Relaxed structures: Si5C3Ge2

One point defect at a time was put into Si5C3Ge2: Si-on-C antisite (site 1 of 3); Si vacancy (site 5 of 5); Ge interstitial. The perfect cell has 30 atoms. Its lattice was held, and the atoms relaxed.

Si5C3Ge2 (Cm), relaxed in PBE (GPAW):
{"group": "Cm", "cell": {"a": 11.173, "b": 3.335, "c": 8.6, "beta": 118.15}, "sites": [["C", "2a", 0.0192, 0, 0.0378], ["C", "2a", 0.0826, 0.5, 0.3614], ["C", "2a", 0.3014, 0.5, 0.199], ["Ge", "2a", 0.2026, 0, 0.7934], ["Ge", "2a", 0.3937, 0, 0.5923], ["Si", "2a", 0, 0, 0.8062], ["Si", "2a", 0.1108, 0.5, 0.1562], ["Si", "2a", 0.1585, 0, 0.4913], ["Si", "2a", 0.3341, 0.5, 0.9965], ["Si", "2a", 0.3971, 0, 0.316]]}

A neutral Si-on-C antisite (site 1 of 3) in Si5C3Ge2 (Cm), 30-atom cell, relaxed in PBE (GPAW):
30
Lattice="-5.5865 -5.0023 -0.0023 -5.5865 5.0023 -0.0023 4.0602 0 -7.5807" pbc="T T T"
Si -7.07 0 -7.423
C -1.466 -1.601 -7.26
C -1.466 1.601 -7.26
Si -0.84 -3.152 -6.301
Si -0.963 0 -6.338
Si -0.84 3.152 -6.301
C -4.489 -1.698 -6.053
C -4.489 1.698 -6.053
C 0.946 0 -5.99
Si -3.916 -3.335 -5.191
Si -3.965 0 -5.169
Si -3.916 3.335 -5.191
C -2.051 -3.323 -4.791
C -2.102 0 -4.81
C -2.051 3.323 -4.791
Si -7.233 0 -3.865
Si -1.792 -1.651 -3.827
Si -1.792 1.651 -3.827
Ge -5.153 -3.227 -3.198
Ge -5.153 3.227 -3.198
Ge -5.038 0 -3.053
Si 0.932 0 -1.864
Ge -2.546 -1.731 -1.567
Ge -7.956 0 -1.595
Ge -2.546 1.731 -1.567
Si -4.844 -1.713 -1.446
Si -4.844 1.713 -1.446
Si -2.181 0 -0.056
Si -7.412 -1.669 -0.016
Si -7.412 1.669 -0.016

A neutral Si vacancy (site 5 of 5) in Si5C3Ge2 (Cm), 30-atom cell, relaxed in PBE (GPAW):
29
Lattice="-5.5865 -5.0023 -0.0023 -5.5865 5.0023 -0.0023 4.0602 0 -7.5807" pbc="T T T"
Si -3.255 -1.667 -7.574
Si 2.283 0.005 -7.576
Si -3.303 1.663 -7.578
C -1.329 -1.667 -7.317
C -6.987 -0.031 -7.277
C -1.401 1.699 -7.275
Si -0.846 -3.378 -6.42
Si -0.846 0.044 -6.42
Si -0.912 3.335 -6.3
C 1.095 0.027 -6.061
C -4.491 1.64 -6.063
C -4.482 -1.667 -5.995
Si -3.865 -3.336 -5.112
Si -3.865 0.001 -5.112
Si -4.069 3.335 -5.15
C -1.968 -3.389 -4.858
C -1.968 0.054 -4.858
C -2.119 3.335 -4.729
Ge -1.171 -1.667 -3.906
Si -7.27 -0.001 -3.815
Si -1.683 1.668 -3.812
Ge -5.059 -3.531 -3.005
Ge -5.059 0.196 -3.005
Ge -2.255 -1.667 -1.61
Si -4.652 -1.667 -1.527
Ge -8.085 -0.018 -1.536
Ge -2.499 1.685 -1.534
Si -4.828 2.104 -1.465
Si -4.828 4.566 -1.465

A neutral Ge interstitial in Si5C3Ge2 (Cm), 30-atom cell, relaxed in PBE (GPAW):
31
Lattice="-5.5865 -5.0023 -0.0023 -5.5865 5.0023 -0.0023 4.0602 0 -7.5807" pbc="T T T"
Si -3.316 -2.045 -7.512
Si 2.321 0.466 -7.485
C -6.962 0.048 -7.424
C -1.428 1.647 -7.441
C -1.454 -1.708 -7.264
Si -0.916 3.351 -6.558
Si -0.918 0.007 -6.486
Si -0.859 -3.371 -6.415
C -4.564 -1.664 -6.07
C 0.968 -0.012 -6.083
C -4.553 1.624 -6.077
Si -3.937 -3.392 -5.315
Si -4.018 3.321 -5.28
Si -3.94 0.011 -5.229
C -2.116 3.339 -5.075
C -2.075 -3.681 -5.002
C -2.068 0.25 -5.026
Si -1.685 1.848 -4.104
Si -7.281 -0.217 -3.994
Si -1.906 -0.595 -3.356
Ge -2.367 -2.829 -3.213
Ge -5.336 3.396 -3.237
Ge -5.051 -3.303 -3.104
Ge -5.072 -0.102 -3.136
Ge -2.622 1.587 -1.966
Si -4.956 1.706 -1.67
Ge -7.98 -0.305 -1.614
Si -4.722 4.961 -1.58
Si -4.733 -1.673 -1.406
Ge -2.433 -1.464 -1.054
Si -7.424 1.52 -0.043
